Relaxed structures: La2CuZn4Ga3

In La2CuZn4Ga3, one Zn atom in 12 (site 3 of 3) was replaced by Li, Ag or In. All runs used one cell of 30 atoms, in which the atoms and the lattice relaxed.

La2CuZn4Ga3 (C222), relaxed in r2SCAN:
{"group": "C222", "cell": {"a": 6.056, "b": 6.073, "c": 10.422}, "sites": [["Cu", "2a", 0, 0, 0], ["Ga", "2b", 0, 0.5, 0], ["Ga", "4k", 0.25, 0.25, 0.6363], ["La", "4k", 0.25, 0.25, 0.2475], ["Zn", "2c", 0, 0.5, 0.5], ["Zn", "2d", 0, 0, 0.5], ["Zn", "4k", 0.25, 0.25, 0.8754]]}

La2CuZn4Ga3 (C222), relaxed in PBEsol:
{"group": "C222", "cell": {"a": 5.996, "b": 6.012, "c": 10.337}, "sites": [["Cu", "2a", 0, 0, 0], ["Ga", "2b", 0, 0.5, 0], ["Ga", "4k", 0.25, 0.25, 0.6367], ["La", "4k", 0.25, 0.25, 0.2471], ["Zn", "2c", 0, 0.5, 0.5], ["Zn", "2d", 0, 0, 0.5], ["Zn", "4k", 0.25, 0.25, 0.8746]]}

La2CuZn4Ga3 (C222), relaxed in r2SCAN+D3(BJ)-ATM:
{"group": "C222", "cell": {"a": 6.029, "b": 6.046, "c": 10.38}, "sites": [["Cu", "2a", 0, 0, 0], ["Ga", "2b", 0, 0.5, 0], ["Ga", "4k", 0.25, 0.25, 0.6363], ["La", "4k", 0.25, 0.25, 0.2475], ["Zn", "2c", 0, 0.5, 0.5], ["Zn", "2d", 0, 0, 0.5], ["Zn", "4k", 0.25, 0.25, 0.8751]]}

La2CuZn4Ga3 (C222), relaxed in HSE06:
{"group": "C222", "cell": {"a": 6.09, "b": 6.109, "c": 10.55}, "sites": [["Cu", "2a", 0, 0, 0], ["Ga", "2b", 0, 0.5, 0], ["Ga", "4k", 0.25, 0.25, 0.6377], ["La", "4k", 0.25, 0.25, 0.2486], ["Zn", "2c", 0, 0.5, 0.5], ["Zn", "2d", 0, 0, 0.5], ["Zn", "4k", 0.25, 0.25, 0.8745]]}

Li substituting for Zn (site 3 of 3) in La2CuZn4Ga3 (C222), 1 in 12, relaxed in r2SCAN:
30
Lattice="4.3188 -4.2979 0 8.6634 4.3238 0 0 0 10.3387" pbc="T T T"
Cu 4.421 -3.972 0.094
Cu 8.552 -0.309 0.094
Zn 10.818 0.022 1.106
Zn 2.226 0.017 1.32
Zn 6.429 0 1.32
La 8.659 2.171 2.457
La 4.349 -2.126 2.674
La 4.306 2.143 2.674
Ga 10.818 0.022 3.648
Ga 2.127 -0.032 3.802
Ga 6.527 0.049 3.802
Zn 4.327 0.009 5.149
Zn 6.487 -2.14 5.154
Zn 8.723 0.123 5.165
Zn 10.718 2.107 5.164
Zn 6.6 2.234 5.164
Zn 8.595 4.218 5.165
Ga 4.288 -2.183 6.464
Ga 8.686 -2.098 6.464
Ga 8.659 2.171 6.75
La 2.163 0.002 7.694
La 6.492 0.015 7.694
La 10.818 0.022 7.873
Zn 4.398 -2.015 8.908
Zn 4.256 2.032 8.908
Li 8.659 2.171 9.397
Ga 2.388 -2.051 10.328
Ga 6.487 -2.14 10.323
Cu 4.327 0.009 10.334
Ga 6.267 2.068 10.328

Li substituting for Zn (site 3 of 3) in La2CuZn4Ga3 (C222), 1 in 12, relaxed in PBEsol:
30
Lattice="4.2698 -4.2505 0 8.5845 4.2956 0 0 0 10.23" pbc="T T T"
Cu 4.285 0.015 0.001
Cu 4.394 -3.99 0.069
Cu 8.445 -0.23 0.069
Zn 10.712 0.038 1.068
Zn 2.217 0.034 1.341
Zn 6.353 -0.004 1.341
La 8.577 2.163 2.414
La 4.303 -2.106 2.635
La 4.267 2.136 2.635
Ga 10.712 0.038 3.576
Ga 2.103 -0.035 3.781
Ga 6.466 0.065 3.781
Zn 6.42 -2.11 5.106
Zn 4.285 0.015 5.102
Zn 8.652 0.143 5.109
Zn 10.608 2.087 5.111
Zn 6.546 2.239 5.111
Zn 8.502 4.183 5.109
Ga 4.233 -2.164 6.399
Ga 8.606 -2.057 6.399
Ga 8.577 2.163 6.701
La 2.144 0.014 7.61
La 6.425 0.017 7.61
La 10.712 0.038 7.812
Zn 4.346 -2.004 8.821
Zn 4.224 2.034 8.821
Li 8.577 2.163 9.268
Ga 6.42 -2.11 10.221
Ga 2.328 -2.002 10.215
Ga 6.242 2.032 10.215

Li substituting for Zn (site 3 of 3) in La2CuZn4Ga3 (C222), 1 in 12, relaxed in r2SCAN+D3(BJ)-ATM:
30
Lattice="4.297 -4.2769 0 8.6246 4.3077 0 0 0 10.2935" pbc="T T T"
Cu 4.405 -3.976 0.085
Cu 8.506 -0.28 0.085
Zn 10.768 0.026 1.096
Zn 2.218 0.021 1.324
Zn 6.396 -0.001 1.324
La 8.62 2.164 2.441
La 4.327 -2.116 2.658
La 4.287 2.137 2.658
Ga 10.768 0.026 3.625
Ga 2.117 -0.032 3.791
Ga 6.498 0.053 3.791
Zn 6.456 -2.128 5.134
Zn 4.307 0.01 5.129
Zn 8.686 0.127 5.142
Zn 10.668 2.098 5.141
Zn 6.571 2.23 5.141
Zn 8.553 4.202 5.142
Ga 4.265 -2.173 6.437
Ga 8.646 -2.084 6.437
Ga 8.62 2.164 6.723
La 2.153 0.004 7.662
La 6.462 0.017 7.662
La 10.768 0.026 7.845
Zn 4.374 -2.01 8.874
Zn 4.241 2.03 8.874
Li 8.62 2.164 9.344
Ga 6.456 -2.128 10.28
Ga 2.362 -2.035 10.281
Cu 4.307 0.01 10.292
Ga 6.253 2.055 10.281

Li substituting for Zn (site 3 of 3) in La2CuZn4Ga3 (C222), 1 in 12, relaxed in HSE06:
30
Lattice="4.3403 -4.3191 0 8.7174 4.3559 0 0 0 10.4387" pbc="T T T"
Cu 4.353 0.012 0.002
Cu 4.472 -4.058 0.067
Cu 8.573 -0.237 0.067
Zn 10.881 0.031 1.094
Zn 2.261 0.027 1.36
Zn 6.444 -0.003 1.36
La 8.711 2.19 2.495
La 4.374 -2.139 2.695
La 4.332 2.163 2.695
Ga 10.881 0.031 3.649
Ga 2.138 -0.031 3.84
Ga 6.567 0.056 3.84
Zn 6.523 -2.147 5.209
Zn 4.353 0.012 5.203
Zn 8.78 0.127 5.217
Zn 10.788 2.121 5.216
Zn 6.635 2.26 5.216
Zn 8.643 4.254 5.217
Ga 4.31 -2.196 6.547
Ga 8.736 -2.099 6.547
Ga 8.711 2.19 6.84
La 2.185 0.011 7.755
La 6.52 0.013 7.755
La 10.881 0.031 7.948
Zn 4.409 -2.026 9.009
Zn 4.296 2.05 9.009
Li 8.711 2.19 9.458
Ga 6.523 -2.147 10.424
Ga 2.357 -2.041 10.423
Ga 6.348 2.066 10.423

Ag substituting for Zn (site 3 of 3) in La2CuZn4Ga3 (C222), 1 in 12, relaxed in r2SCAN:
30
Lattice="4.3165 -4.3102 0 8.6432 4.3203 0 0 0 10.357" pbc="T T T"
Ga 2.391 -2.08 0.017
Ga 6.248 2.087 0.017
Cu 4.39 -3.993 0.073
Cu 8.567 -0.31 0.073
Zn 10.8 0.008 1.166
Zn 2.219 0.026 1.319
Zn 6.421 -0.019 1.319
La 8.642 2.164 2.439
La 4.338 -2.139 2.666
La 4.302 2.145 2.666
Ga 10.8 0.008 3.686
Ga 2.123 -0.032 3.803
Ga 6.516 0.039 3.803
Zn 6.478 -2.152 5.164
Zn 4.32 0.003 5.157
Zn 8.699 0.09 5.179
Zn 10.717 2.109 5.174
Zn 6.566 2.218 5.174
Zn 8.584 4.237 5.179
Ga 4.289 -2.184 6.491
Ga 8.667 -2.12 6.491
Ga 8.642 2.164 6.708
La 2.15 -0.005 7.725
La 6.49 0.012 7.725
La 10.8 0.008 7.883
Zn 4.392 -2.014 8.931
Zn 4.248 2.021 8.931
Ag 8.642 2.164 9.351
Ga 6.478 -2.152 10.341
Cu 4.32 0.003 10.35

Ag substituting for Zn (site 3 of 3) in La2CuZn4Ga3 (C222), 1 in 12, relaxed in PBEsol:
30
Lattice="4.2703 -4.2658 0 8.562 4.2872 0 0 0 10.2564" pbc="T T T"
Ga 2.365 -2.04 0.016
Ga 6.19 2.054 0.016
Cu 4.357 -3.963 0.061
Cu 8.468 -0.288 0.061
Zn 10.694 0.018 1.135
Zn 2.203 0.036 1.33
Zn 6.352 -0.022 1.33
La 8.558 2.151 2.396
La 4.292 -2.118 2.639
La 4.262 2.132 2.639
Ga 10.694 0.018 3.623
Ga 2.099 -0.034 3.777
Ga 6.456 0.048 3.777
Zn 6.413 -2.126 5.118
Zn 4.277 0.007 5.11
Zn 8.626 0.11 5.127
Zn 10.599 2.086 5.123
Zn 6.518 2.215 5.123
Zn 8.491 4.192 5.127
Ga 4.234 -2.167 6.421
Ga 8.591 -2.085 6.421
Ga 8.558 2.151 6.668
La 2.124 0 7.646
La 6.431 0.015 7.646
La 10.694 0.018 7.832
Zn 4.351 -1.989 8.832
Zn 4.204 2.003 8.832
Ag 8.558 2.151 9.263
Ga 6.413 -2.126 10.243
Cu 4.277 0.007 10.255

Ag substituting for Zn (site 3 of 3) in La2CuZn4Ga3 (C222), 1 in 12, relaxed in r2SCAN+D3(BJ)-ATM:
30
Lattice="4.2962 -4.2895 0 8.605 4.3021 0 0 0 10.3152" pbc="T T T"
Ga 2.381 -2.066 0.017
Ga 6.22 2.074 0.017
Cu 4.373 -3.976 0.071
Cu 8.524 -0.305 0.071
Zn 10.751 0.01 1.158
Zn 2.21 0.028 1.32
Zn 6.391 -0.019 1.32
La 8.603 2.155 2.427
La 4.318 -2.129 2.655
La 4.283 2.137 2.655
Ga 10.751 0.01 3.666
Ga 2.113 -0.033 3.79
Ga 6.488 0.041 3.79
Zn 6.449 -2.141 5.144
Zn 4.3 0.004 5.136
Zn 8.662 0.093 5.157
Zn 10.668 2.099 5.153
Zn 6.538 2.212 5.153
Zn 8.544 4.218 5.157
Ga 4.268 -2.174 6.464
Ga 8.629 -2.107 6.464
Ga 8.603 2.155 6.682
La 2.139 -0.004 7.693
La 6.462 0.012 7.693
La 10.751 0.01 7.855
Zn 4.373 -2.003 8.892
Zn 4.228 2.012 8.892
Ag 8.603 2.155 9.312
Ga 6.449 -2.141 10.3
Cu 4.3 0.004 10.31

Ag substituting for Zn (site 3 of 3) in La2CuZn4Ga3 (C222), 1 in 12, relaxed in HSE06:
30
Lattice="4.3421 -4.3343 0 8.7045 4.3548 0 0 0 10.4537" pbc="T T T"
Ga 2.395 -2.076 0.011
Cu 4.349 0.007 0.002
Ga 6.303 2.09 0.011
Cu 4.436 -4.018 0.063
Cu 8.603 -0.303 0.063
Zn 10.872 0.017 1.153
Zn 2.248 0.033 1.349
Zn 6.449 -0.019 1.349
La 8.701 2.184 2.47
La 4.364 -2.149 2.698
La 4.334 2.162 2.698
Ga 10.872 0.017 3.69
Ga 2.134 -0.031 3.833
Ga 6.564 0.045 3.833
Zn 6.52 -2.16 5.213
Zn 4.349 0.007 5.204
Zn 8.763 0.101 5.23
Zn 10.786 2.126 5.224
Zn 6.616 2.242 5.224
Zn 8.64 4.267 5.23
Ga 4.313 -2.199 6.56
Ga 8.727 -2.122 6.56
Ga 8.701 2.184 6.806
La 2.168 0.002 7.781
La 6.53 0.011 7.781
La 10.872 0.017 7.96
Zn 4.417 -2.006 9.008
Zn 4.281 2.019 9.008
Ag 8.701 2.184 9.445
Ga 6.52 -2.16 10.438

In substituting for Zn (site 3 of 3) in La2CuZn4Ga3 (C222), 1 in 12, relaxed in r2SCAN:
30
Lattice="4.312 -4.304 0 8.6002 4.2802 0 0 0 10.5347" pbc="T T T"
Cu 4.342 -4.018 0.058
Ga 2.472 -2.108 0.068
Cu 8.579 -0.302 0.058
Ga 6.136 2.093 0.068
Zn 2.175 0.02 1.344
Zn 6.433 -0.036 1.344
Zn 10.76 -0.02 1.298
La 8.604 2.132 2.561
La 4.318 -2.155 2.709
La 8.602 -2.165 2.709
Ga 2.133 -0.023 3.847
Ga 6.475 0.007 3.847
Ga 10.76 -0.02 3.809
Zn 6.46 -2.16 5.249
Zn 4.304 -0.008 5.241
Zn 8.632 0.021 5.259
Zn 10.718 2.104 5.261
Zn 6.491 2.16 5.261
Zn 8.576 4.243 5.259
Ga 4.3 -2.165 6.621
Ga 8.62 -2.155 6.621
Ga 8.604 2.132 6.712
La 2.151 -0.004 7.861
La 6.457 -0.012 7.861
La 10.76 -0.02 7.923
Zn 4.389 -2.068 9.07
Zn 4.219 2.052 9.07
In 8.604 2.132 9.465
Ga 6.46 -2.16 10.521
Cu 4.304 -0.008 10.514

In substituting for Zn (site 3 of 3) in La2CuZn4Ga3 (C222), 1 in 12, relaxed in PBEsol:
30
Lattice="4.268 -4.2596 0 8.5226 4.2463 0 0 0 10.4333" pbc="T T T"
Cu 4.319 -3.969 0.056
Ga 2.461 -2.067 0.067
Cu 8.476 -0.299 0.056
Ga 6.066 2.059 0.067
Zn 10.659 -0.011 1.257
Zn 2.165 0.028 1.354
Zn 6.362 -0.037 1.354
La 8.525 2.119 2.516
La 4.278 -2.13 2.69
La 8.517 -2.138 2.69
Ga 10.659 -0.011 3.741
Ga 2.109 -0.026 3.819
Ga 6.418 0.017 3.819
Zn 6.398 -2.134 5.2
Zn 4.264 -0.004 5.193
Zn 8.566 0.044 5.206
Zn 10.603 2.077 5.209
Zn 6.447 2.16 5.209
Zn 8.484 4.193 5.206
Ga 4.249 -2.15 6.547
Ga 8.546 -2.118 6.547
Ga 8.525 2.119 6.676
La 2.129 -0.004 7.777
La 6.398 -0.005 7.777
La 10.659 -0.011 7.874
Zn 4.355 -2.034 8.964
Zn 4.172 2.025 8.964
In 8.525 2.119 9.389
Ga 6.398 -2.134 10.424
Cu 4.264 -0.004 10.417

In substituting for Zn (site 3 of 3) in La2CuZn4Ga3 (C222), 1 in 12, relaxed in r2SCAN+D3(BJ)-ATM:
30
Lattice="4.2921 -4.2839 0 8.5623 4.2619 0 0 0 10.4926" pbc="T T T"
Cu 4.327 -3.998 0.057
Ga 2.462 -2.093 0.067
Cu 8.535 -0.301 0.057
Ga 6.108 2.079 0.067
Zn 2.167 0.022 1.345
Zn 6.403 -0.036 1.345
Zn 10.712 -0.018 1.287
La 8.566 2.124 2.549
La 8.562 -2.154 2.699
La 4.299 -2.144 2.699
Ga 2.123 -0.024 3.834
Ga 6.447 0.009 3.834
Ga 10.712 -0.018 3.788
Zn 6.431 -2.149 5.228
Zn 4.285 -0.007 5.22
Zn 8.597 0.024 5.237
Zn 10.668 2.093 5.24
Zn 6.464 2.155 5.24
Zn 8.535 4.223 5.237
Ga 4.279 -2.156 6.592
Ga 8.583 -2.143 6.592
Ga 8.566 2.124 6.69
La 2.141 -0.004 7.827
La 6.429 -0.01 7.827
La 10.712 -0.018 7.896
Zn 4.371 -2.057 9.029
Zn 4.199 2.042 9.029
In 8.566 2.124 9.428
Ga 6.431 -2.149 10.48
Cu 4.285 -0.007 10.473

In substituting for Zn (site 3 of 3) in La2CuZn4Ga3 (C222), 1 in 12, relaxed in HSE06:
30
Lattice="4.335 -4.3298 0 8.644 4.3036 0 0 0 10.6492" pbc="T T T"
Cu 4.363 -4.059 0.045
Cu 8.625 -0.288 0.045
Ga 2.466 -2.122 0.067
Ga 6.187 2.104 0.067
Zn 10.816 -0.022 1.323
Zn 2.183 0.022 1.368
Zn 6.47 -0.04 1.368
La 8.648 2.143 2.608
La 4.335 -2.17 2.735
La 8.653 -2.177 2.735
Ga 10.816 -0.022 3.842
Ga 2.144 -0.021 3.874
Ga 6.509 0.003 3.874
Zn 6.494 -2.174 5.304
Zn 4.326 -0.009 5.295
Zn 8.674 0.017 5.319
Zn 10.773 2.118 5.321
Zn 6.523 2.168 5.321
Zn 8.623 4.269 5.319
Ga 4.323 -2.176 6.708
Ga 8.665 -2.171 6.708
Ga 8.648 2.143 6.809
La 2.158 -0.004 7.941
La 6.494 -0.013 7.941
La 10.816 -0.022 7.999
Zn 4.406 -2.079 9.167
Zn 4.247 2.061 9.167
In 8.648 2.143 9.55
Ga 6.494 -2.174 10.634
Cu 4.326 -0.009 10.635
